Relaxed structures: Co2PtNiSi4

A uniaxial stress strained Co2PtNiSi4 along [010]. Positive strain is tensile. Indices refer to the conventional cell of the ordered crystal (Pm). The atoms and the rest of the lattice relaxed, so that the only stress is the imposed one.

Co2PtNiSi4 (Pm), -2.4% uniaxial strain along [010], relaxed in r2SCAN (VASP):
{"group": "Pm", "cell": {"a": 5.203, "b": 3.256, "c": 5.869, "beta": 90.34}, "sites": [["Co", "1b", 0.4917, 0.5, 0.6982], ["Co", "1b", 0.9965, 0.5, 0.799], ["Ni", "1a", 0.5009, 0, 0.3104], ["Pt", "1a", 0.0008, 0, 0.1923], ["Si", "1a", 0.1866, 0, 0.5908], ["Si", "1a", 0.6816, 0, 0.9027], ["Si", "1b", 0.3316, 0.5, 0.0605], ["Si", "1b", 0.8103, 0.5, 0.4461]]}

Co2PtNiSi4 (Pm), -2.4% uniaxial strain along [010], relaxed in PBEsol (VASP):
{"group": "Pm", "cell": {"a": 5.208, "b": 3.244, "c": 5.843, "beta": 90.39}, "sites": [["Co", "1b", 0.49, 0.5, 0.6962], ["Co", "1b", 0.9953, 0.5, 0.8013], ["Ni", "1a", 0.5016, 0, 0.3116], ["Pt", "1a", 0.0017, 0, 0.1917], ["Si", "1a", 0.187, 0, 0.5918], ["Si", "1a", 0.6833, 0, 0.9005], ["Si", "1b", 0.3318, 0.5, 0.0614], ["Si", "1b", 0.8093, 0.5, 0.4455]]}

Co2PtNiSi4 (Pm), -1.2% uniaxial strain along [010], relaxed in r2SCAN (VASP):
{"group": "Pm", "cell": {"a": 5.173, "b": 3.296, "c": 5.847, "beta": 90.33}, "sites": [["Co", "1b", 0.4914, 0.5, 0.6991], ["Co", "1b", 0.9961, 0.5, 0.7986], ["Ni", "1a", 0.5012, 0, 0.3103], ["Pt", "1a", 0.001, 0, 0.1924], ["Si", "1a", 0.1866, 0, 0.5927], ["Si", "1a", 0.6813, 0, 0.9006], ["Si", "1b", 0.3317, 0.5, 0.0621], ["Si", "1b", 0.8106, 0.5, 0.4443]]}

Co2PtNiSi4 (Pm), -1.2% uniaxial strain along [010], relaxed in PBEsol (VASP):
{"group": "Pm", "cell": {"a": 5.176, "b": 3.284, "c": 5.82, "beta": 90.38}, "sites": [["Co", "1b", 0.4896, 0.5, 0.6969], ["Co", "1b", 0.9949, 0.5, 0.801], ["Ni", "1a", 0.502, 0, 0.3115], ["Pt", "1a", 0.0019, 0, 0.1917], ["Si", "1a", 0.1869, 0, 0.5938], ["Si", "1a", 0.6829, 0, 0.8983], ["Si", "1b", 0.3321, 0.5, 0.0633], ["Si", "1b", 0.8096, 0.5, 0.4436]]}

Co2PtNiSi4 (Pm), +1.2% uniaxial strain along [010], relaxed in r2SCAN (VASP):
{"group": "Pm", "cell": {"a": 5.126, "b": 3.376, "c": 5.802, "beta": 90.31}, "sites": [["Co", "1b", 0.491, 0.5, 0.7003], ["Co", "1b", 0.9955, 0.5, 0.7981], ["Ni", "1a", 0.5018, 0, 0.3097], ["Pt", "1a", 0.0015, 0, 0.1926], ["Si", "1a", 0.1865, 0, 0.5963], ["Si", "1a", 0.6806, 0, 0.8968], ["Si", "1b", 0.3319, 0.5, 0.0653], ["Si", "1b", 0.8112, 0.5, 0.441]]}

Co2PtNiSi4 (Pm), +1.2% uniaxial strain along [010], relaxed in PBEsol (VASP):
{"group": "Pm", "cell": {"a": 5.12, "b": 3.364, "c": 5.773, "beta": 90.36}, "sites": [["Co", "1b", 0.4889, 0.5, 0.6982], ["Co", "1b", 0.994, 0.5, 0.8005], ["Ni", "1a", 0.5029, 0, 0.3111], ["Pt", "1a", 0.0025, 0, 0.1917], ["Si", "1a", 0.1868, 0, 0.5977], ["Si", "1a", 0.6822, 0, 0.8939], ["Si", "1b", 0.3325, 0.5, 0.0669], ["Si", "1b", 0.8102, 0.5, 0.4399]]}

Co2PtNiSi4 (Pm), +2.4% uniaxial strain along [010], relaxed in r2SCAN (VASP):
{"group": "Pm", "cell": {"a": 5.11, "b": 3.416, "c": 5.778, "beta": 90.29}, "sites": [["Co", "1b", 0.4908, 0.5, 0.7006], ["Co", "1b", 0.9953, 0.5, 0.798], ["Ni", "1a", 0.5021, 0, 0.3095], ["Pt", "1a", 0.0017, 0, 0.1926], ["Si", "1a", 0.1864, 0, 0.5979], ["Si", "1a", 0.68, 0, 0.8952], ["Si", "1b", 0.332, 0.5, 0.0669], ["Si", "1b", 0.8117, 0.5, 0.4394]]}

Co2PtNiSi4 (Pm), +2.4% uniaxial strain along [010], relaxed in PBEsol (VASP):
{"group": "Pm", "cell": {"a": 5.101, "b": 3.404, "c": 5.748, "beta": 90.34}, "sites": [["Co", "1b", 0.4885, 0.5, 0.6985], ["Co", "1b", 0.9935, 0.5, 0.8005], ["Ni", "1a", 0.5033, 0, 0.311], ["Pt", "1a", 0.0028, 0, 0.1917], ["Si", "1a", 0.1867, 0, 0.5996], ["Si", "1a", 0.6817, 0, 0.892], ["Si", "1b", 0.3327, 0.5, 0.0687], ["Si", "1b", 0.8107, 0.5, 0.4381]]}

Co2PtNiSi4 (Pm), +2.4% uniaxial strain along [010], other dimensions held, relaxed in r2SCAN (VASP):
{"group": "Pm", "cell": {"a": 5.146, "b": 3.416, "c": 5.825, "beta": 90.32}, "sites": [["Co", "1b", 0.492, 0.5, 0.7017], ["Co", "1b", 0.9962, 0.5, 0.797], ["Ni", "1a", 0.5012, 0, 0.309], ["Pt", "1a", 0.0008, 0, 0.1932], ["Si", "1a", 0.1872, 0, 0.5968], ["Si", "1a", 0.6811, 0, 0.8965], ["Si", "1b", 0.3305, 0.5, 0.0658], ["Si", "1b", 0.8111, 0.5, 0.4401]]}

Co2PtNiSi4 (Pm), +2.4% uniaxial strain along [010], other dimensions held, relaxed in PBEsol (VASP):
{"group": "Pm", "cell": {"a": 5.145, "b": 3.404, "c": 5.797, "beta": 90.37}, "sites": [["Co", "1b", 0.4897, 0.5, 0.6995], ["Co", "1b", 0.9945, 0.5, 0.7995], ["Ni", "1a", 0.5023, 0, 0.3106], ["Pt", "1a", 0.0019, 0, 0.1923], ["Si", "1a", 0.1877, 0, 0.5984], ["Si", "1a", 0.683, 0, 0.8934], ["Si", "1b", 0.331, 0.5, 0.0675], ["Si", "1b", 0.81, 0.5, 0.4389]]}
